Orthorhombic W3MoN4 from first principles

This crystal was built from W3MoN4 (Imm2; itself made from WN by substitution) by rearranging the Mo and W atoms into a pattern of space group Fmm2.

VASP relaxed the cell in r2SCAN, with PBE PAW potentials (N, Mo_sv, W_sv), a 520 eV cutoff, Gaussian smearing of 0.1 eV. A copy was also relaxed with PBEsol (GPAW) and the machine-learned potential PET-OMAD-S.

Computing times, on virtual CPUs of a shared AMD EPYC server
Method | k-points | One run
r2SCAN (VASP) | 6×6×6 | not given
r2SCAN (GPAW) | 6×6×6 | 41 min on 8 CPUs
PBEsol (GPAW) | 6×6×6 | 15 min on 8 CPUs
mBEEF (VASP) | 6×6×6 | not given
PET-OMAD-S | n/a | under 1 s on 1 CPU
PBEsol+DMFT (w2dynamics) | 8×8×8 | not given
One run is the wall time to compute the 16-atom cell from scratch, at fixed geometry with those k-points, plus any analysis of its bands, orbitals and charges, which differs between methods. DMFT's k-points and times are for primitive cells, which can have fewer atoms, and one run covers its bands and all the iterations of its loop.

The density of states is a broadened average over interpolated bands, and can be 20% or more from the value at the Fermi level itself. The k-mesh alone can make changes of about 3% in the density of states, so its trend here is hardly resolved.

The crystal is orthorhombic (Fmm2). Its primitive cell in extended XYZ format, in Å:
16
Lattice="-5.7268 0 0.0023 -2.8654 0 4.9584 -1.4307 5.7628 -2.478" pbc="T T T"
N -2.854 1.423 1.661
N -5.734 1.453 1.671
N -7.151 1.482 4.141
N -4.303 1.453 4.15
N -5.753 4.334 1.642
N -8.576 4.334 1.66
N -4.297 4.334 -0.81
N -7.148 4.334 -0.775
Mo -1.466 5.76 -2.444
Mo -4.332 2.908 2.514
W -2.842 0.012 -0.001
W -4.309 0.024 2.501
W -7.135 0.012 2.484
W -7.138 2.893 2.479
W -5.739 2.881 0.023
W -2.839 2.893 0.003

Property | r2SCAN | PBEsol | PET-OMAD-S
Formation energy (eV/atom) | −0.245 | −0.359 | −0.360
Volume per atom (Å³) | 10.23 | 10.02 | 10.05
Bulk modulus (GPa) | n/a | n/a | 351
Density of states within 0.4 eV of E_F (states/eV per atom) | 0.50 | 0.51 | n/a

It has no band gap in r2SCAN, and the states at the Fermi level are mainly W d and Mo d. Dynamical mean-field theory (PBEsol+DMFT in w2dynamics; U = 3.7 eV and J = 0.53 eV on Mo d; a static U of 6 eV on N p) describes the paramagnet at 600 K. Such results depend on U and J, and some true Mott insulators stay metals. The paramagnet is a Fermi liquid. It has a mass enhancement of 1.0 and no large unscreened d moment.

At 0 K, PET-OMAD-S finds no imaginary vibration at the zone centre. In r2SCAN another ordering, of space group Pmm2, lies 2 meV/atom lower.